Orthorhombic In5BP5Sb from first principles

This crystal was derived from In5GaP5Sb (Pmm2; itself made from InP by substitution) by replacing Ga by B.

How was it computed?
We optimised the atoms and lattice with plane-wave r2SCAN in VASP, keeping the symmetry. For comparison we relaxed it with PBEsol (VASP) and the machine-learned potential MACE-MPA-0.

Computing times, on virtual CPUs of a shared Intel Xeon server
Method | k-points | One run
r2SCAN (VASP) | 6×6×2 | 2.4 min on 6 CPUs
PBEsol (VASP) | 6×6×2 | 3.3 min on 2 CPUs
MACE-MPA-0 | n/a | under 1 s on 1 CPU
One run is the wall time to compute the 12-atom cell from scratch, at fixed geometry with those k-points, plus any analysis of its bands, orbitals and charges, which differs between methods.

A machine-learned potential finds that this structure, once disturbed, distorts and gains at least 76 meV per atom. The formation energy's elemental references include orthorhombic P.

Where are the atoms?
data_In5BP5Sb
_symmetry_space_group_name_H-M 'Pmm2'
_symmetry_Int_Tables_number 25
_cell_length_a 4.009
_cell_length_b 4.089
_cell_length_c 17.86
_cell_angle_alpha 90
_cell_angle_beta 90
_cell_angle_gamma 90
loop_
_atom_site_label
_atom_site_fract_x
_atom_site_fract_y
_atom_site_fract_z
P1 0.5 0 0.2569
P2 0 0.5 0.4279
P3 0.5 0 0.5985
P4 0 0.5 0.7699
P5 0.5 0 0.8761
B1 0.5 0.5 0.8247
In1 0 0 0.9617
In2 0.5 0.5 0.1734
In3 0 0 0.3445
In4 0.5 0.5 0.5151
In5 0 0 0.6855
Sb1 0 0.5 0.0656

B has 4 P at 2.23 to 2.24 Å.

What is known of its stability?
At 0 K, MACE-MPA-0 finds it unstable, with imaginary vibration at the zone centre (down to 111i cm⁻¹).

What does the calculation predict?
Property | r2SCAN | PBEsol | MACE-MPA-0
Formation energy (eV/atom) | −0.093 | 0.031 | −0.014
Volume per atom (Å³) | 24.40 | 23.94 | 25.15

It has no band gap in r2SCAN. The hybrid B3LYP in the program VASP has no result, as it ends with partly filled bands, in which exact exchange at long range can trap a run.